Relaxed structures: Hf6PtAl2

In Hf6PtAl2, every Hf atom was replaced by Sc, Ti or Zr. Each began in the structure of Hf6PtAl2, and the atoms and the lattice relaxed within its symmetry.

Hf6PtAl2 (P-62m), relaxed in vdW-DF3-opt2 (Quantum ESPRESSO):
{"group": "P-62m", "cell": {"a": 7.88, "c": 3.311}, "sites": [["Al", "2d", "1/3", "2/3", 0.5], ["Hf", "3f", 0, 0.602, 0], ["Hf", "3g", 0, 0.2693, 0.5], ["Pt", "1a", 0, 0, 0]]}

Hf6PtAl2 (P-62m), relaxed in vdW-DF-cx (VASP):
{"group": "P-62m", "cell": {"a": 7.878, "c": 3.307}, "sites": [["Al", "2d", "1/3", "2/3", 0.5], ["Hf", "3f", 0, 0.6026, 0], ["Hf", "3g", 0, 0.269, 0.5], ["Pt", "1a", 0, 0, 0]]}

Zr6PtAl2 (P-62m), unstable to distortion according to a learned potential, relaxed in vdW-DF3-opt2 (Quantum ESPRESSO):
{"group": "P-62m", "cell": {"a": 7.964, "c": 3.377}, "sites": [["Al", "2d", "1/3", "2/3", 0.5], ["Pt", "1a", 0, 0, 0], ["Zr", "3f", 0, 0.5991, 0], ["Zr", "3g", 0, 0.2668, 0.5]]}

Zr6PtAl2 (P-62m), unstable to distortion according to a learned potential, relaxed in vdW-DF-cx (VASP):
{"group": "P-62m", "cell": {"a": 7.954, "c": 3.368}, "sites": [["Al", "2d", "1/3", "2/3", 0.5], ["Pt", "1a", 0, 0, 0], ["Zr", "3f", 0, 0.5999, 0], ["Zr", "3g", 0, 0.2665, 0.5]]}

Zr6PtAl2 (P-62m), unstable to distortion according to a learned potential, relaxed in HSE06 (our DFT code):
{"group": "P-62m", "cell": {"a": 7.998, "c": 3.394}, "sites": [["Al", "2d", "1/3", "2/3", 0.5], ["Pt", "1a", 0, 0, 0], ["Zr", "3f", 0, 0.5988, 0], ["Zr", "3g", 0, 0.2644, 0.5]]}

Sc6PtAl2 (P-62m), held on the lattice of Hf6PtAl2, relaxed in r2SCAN (our DFT code):
{"group": "P-62m", "cell": {"a": 7.917, "c": 3.338}, "sites": [["Al", "2d", "1/3", "2/3", 0.5], ["Pt", "1a", 0, 0, 0], ["Sc", "3f", 0, 0.6124, 0], ["Sc", "3g", 0, 0.264, 0.5]]}

Sc6PtAl2 (P-62m), held on the lattice of Hf6PtAl2, relaxed in PBEsol (our DFT code):
{"group": "P-62m", "cell": {"a": 7.869, "c": 3.304}, "sites": [["Al", "2d", "1/3", "2/3", 0.5], ["Pt", "1a", 0, 0, 0], ["Sc", "3f", 0, 0.6143, 0], ["Sc", "3g", 0, 0.2661, 0.5]]}
